Relaxed structures: MoSi2

Biaxial strain was applied to MoSi2 in the (10-10) plane. Positive strain is tensile. The atoms and the rest of the lattice relaxed, so that the only stress is the imposed one.

MoSi2 (P6222), -2.4% biaxial strain in the (10-10) plane, relaxed in r2SCAN (our DFT code):
{"group": "C222", "cell": {"a": 4.474, "b": 8.042, "c": 6.419}, "sites": [["Mo", "2b", 0, 0.5, 0], ["Mo", "4k", 0.25, 0.25, 0.3331], ["Si", "4g", 0, 0.1628, 0], ["Si", "8l", 0.2458, 0.0819, 0.6663]]}

MoSi2 (P6222), -2.4% biaxial strain in the (10-10) plane, relaxed in PBEsol (our DFT code):
{"group": "C222", "cell": {"a": 4.465, "b": 8.029, "c": 6.409}, "sites": [["Mo", "2b", 0, 0.5, 0], ["Mo", "4k", 0.25, 0.25, 0.3334], ["Si", "4g", 0, 0.1633, 0], ["Si", "8l", 0.2462, 0.0821, 0.6664]]}

MoSi2 (P6222), -2.4% biaxial strain in the (10-10) plane, relaxed in BEEF-vdW (VASP):
{"group": "C222", "cell": {"a": 4.498, "b": 8.086, "c": 6.441}, "sites": [["Mo", "2b", 0, 0.5, 0], ["Mo", "4k", 0.25, 0.25, 0.3333], ["Si", "4g", 0, 0.1628, 0], ["Si", "8l", 0.2455, 0.0818, 0.6664]]}

MoSi2 (P6222), -2.4% biaxial strain in the (10-10) plane, relaxed in HSE06 (our DFT code):
{"group": "C222", "cell": {"a": 4.462, "b": 8.022, "c": 6.393}, "sites": [["Mo", "2b", 0, 0.5, 0], ["Mo", "4k", 0.25, 0.25, 0.333], ["Si", "4g", 0, 0.1627, 0], ["Si", "8l", 0.2458, 0.0821, 0.6664]]}

MoSi2 (P6222), -1.2% biaxial strain in the (10-10) plane, relaxed in r2SCAN (our DFT code):
{"group": "C222", "cell": {"a": 4.529, "b": 7.987, "c": 6.498}, "sites": [["Mo", "2b", 0, 0.5, 0], ["Mo", "4k", 0.25, 0.25, 0.3332], ["Si", "4g", 0, 0.1634, 0], ["Si", "8l", 0.2458, 0.0819, 0.6665]]}

MoSi2 (P6222), -1.2% biaxial strain in the (10-10) plane, relaxed in PBEsol (our DFT code):
{"group": "C222", "cell": {"a": 4.519, "b": 7.972, "c": 6.488}, "sites": [["Mo", "2b", 0, 0.5, 0], ["Mo", "4k", 0.25, 0.25, 0.3334], ["Si", "4g", 0, 0.1638, 0], ["Si", "8l", 0.2462, 0.0821, 0.6666]]}

MoSi2 (P6222), -1.2% biaxial strain in the (10-10) plane, relaxed in BEEF-vdW (VASP):
{"group": "C222", "cell": {"a": 4.553, "b": 8.03, "c": 6.52}, "sites": [["Mo", "2b", 0, 0.5, 0], ["Mo", "4k", 0.25, 0.25, 0.3333], ["Si", "4g", 0, 0.1633, 0], ["Si", "8l", 0.2455, 0.0818, 0.6666]]}

MoSi2 (P6222), -1.2% biaxial strain in the (10-10) plane, relaxed in HSE06 (our DFT code):
{"group": "C222", "cell": {"a": 4.517, "b": 7.967, "c": 6.471}, "sites": [["Mo", "2b", 0, 0.5, 0], ["Mo", "4k", 0.25, 0.25, 0.3332], ["Si", "4g", 0, 0.1633, 0], ["Si", "8l", 0.2457, 0.082, 0.6666]]}

MoSi2 (P6222), +1.2% biaxial strain in the (10-10) plane, relaxed in r2SCAN (our DFT code):
{"group": "C222", "cell": {"a": 4.639, "b": 7.898, "c": 6.656}, "sites": [["Mo", "2b", 0, 0.5, 0], ["Mo", "4k", 0.25, 0.25, 0.3334], ["Si", "4g", 0, 0.1643, 0], ["Si", "8l", 0.2458, 0.0819, 0.6667]]}

MoSi2 (P6222), +1.2% biaxial strain in the (10-10) plane, relaxed in PBEsol (our DFT code):
{"group": "C222", "cell": {"a": 4.629, "b": 7.88, "c": 6.646}, "sites": [["Mo", "2c", 0, 0.5, 0.5], ["Mo", "4k", 0.25, 0.25, 0.8334], ["Si", "4h", 0, 0.1645, 0.5], ["Si", "8l", 0.2463, 0.0821, 0.1667]]}

MoSi2 (P6222), +1.2% biaxial strain in the (10-10) plane, relaxed in BEEF-vdW (VASP):
{"group": "C222", "cell": {"a": 4.664, "b": 7.94, "c": 6.678}, "sites": [["Mo", "2b", 0, 0.5, 0], ["Mo", "4k", 0.25, 0.25, 0.3334], ["Si", "4g", 0, 0.164, 0], ["Si", "8l", 0.2455, 0.0819, 0.6667]]}

MoSi2 (P6222), +1.2% biaxial strain in the (10-10) plane, relaxed in HSE06 (our DFT code):
{"group": "C222", "cell": {"a": 4.627, "b": 7.877, "c": 6.628}, "sites": [["Mo", "2c", 0, 0.5, 0.5], ["Mo", "4k", 0.25, 0.25, 0.8335], ["Si", "4h", 0, 0.1643, 0.5], ["Si", "8l", 0.2457, 0.0818, 0.1667]]}

MoSi2 (P6222), +2.4% biaxial strain in the (10-10) plane, relaxed in r2SCAN (our DFT code):
{"group": "C222", "cell": {"a": 4.694, "b": 7.862, "c": 6.735}, "sites": [["Mo", "2b", 0, 0.5, 0], ["Mo", "4k", 0.25, 0.25, 0.3334], ["Si", "4g", 0, 0.1646, 0], ["Si", "8l", 0.2458, 0.0819, 0.6667]]}

MoSi2 (P6222), +2.4% biaxial strain in the (10-10) plane, relaxed in PBEsol (our DFT code):
{"group": "C222", "cell": {"a": 4.684, "b": 7.842, "c": 6.725}, "sites": [["Mo", "2c", 0, 0.5, 0.5], ["Mo", "4k", 0.25, 0.25, 0.8334], ["Si", "4h", 0, 0.1649, 0.5], ["Si", "8l", 0.2463, 0.0821, 0.1667]]}

MoSi2 (P6222), +2.4% biaxial strain in the (10-10) plane, relaxed in BEEF-vdW (VASP):
{"group": "C222", "cell": {"a": 4.719, "b": 7.902, "c": 6.757}, "sites": [["Mo", "2c", 0, 0.5, 0.5], ["Mo", "4k", 0.25, 0.25, 0.8334], ["Si", "4h", 0, 0.1643, 0.5], ["Si", "8l", 0.2456, 0.0819, 0.1667]]}

MoSi2 (P6222), +2.4% biaxial strain in the (10-10) plane, relaxed in HSE06 (our DFT code):
{"group": "C222", "cell": {"a": 4.681, "b": 7.84, "c": 6.707}, "sites": [["Mo", "2c", 0, 0.5, 0.5], ["Mo", "4k", 0.25, 0.25, 0.8336], ["Si", "4h", 0, 0.1647, 0.5], ["Si", "8l", 0.2457, 0.0817, 0.1667]]}

MoSi2 (P6222), +2.4% biaxial strain in the (10-10) plane, other dimensions held, relaxed in r2SCAN (our DFT code):
{"group": "C222", "cell": {"a": 4.694, "b": 7.94, "c": 6.735}, "sites": [["Mo", "2b", 0, 0.5, 0], ["Mo", "4k", 0.25, 0.25, 0.3335], ["Si", "4g", 0, 0.1645, 0], ["Si", "8l", 0.2459, 0.0819, 0.6667]]}

MoSi2 (P6222), +2.4% biaxial strain in the (10-10) plane, other dimensions held, relaxed in PBEsol (our DFT code):
{"group": "C222", "cell": {"a": 4.684, "b": 7.923, "c": 6.725}, "sites": [["Mo", "2c", 0, 0.5, 0.5], ["Mo", "4k", 0.25, 0.25, 0.8334], ["Si", "4h", 0, 0.1648, 0.5], ["Si", "8l", 0.2464, 0.0821, 0.1667]]}

MoSi2 (P6222), +2.4% biaxial strain in the (10-10) plane, other dimensions held, relaxed in BEEF-vdW (VASP):
{"group": "C222", "cell": {"a": 4.719, "b": 7.982, "c": 6.757}, "sites": [["Mo", "2c", 0, 0.5, 0.5], ["Mo", "4k", 0.25, 0.25, 0.8334], ["Si", "4h", 0, 0.1643, 0.5], ["Si", "8l", 0.2456, 0.0819, 0.1667]]}

MoSi2 (P6222), +2.4% biaxial strain in the (10-10) plane, other dimensions held, relaxed in HSE06 (our DFT code):
{"group": "C222", "cell": {"a": 4.681, "b": 7.919, "c": 6.707}, "sites": [["Mo", "2c", 0, 0.5, 0.5], ["Mo", "4k", 0.25, 0.25, 0.8335], ["Si", "4h", 0, 0.1645, 0.5], ["Si", "8l", 0.2457, 0.0818, 0.1667]]}
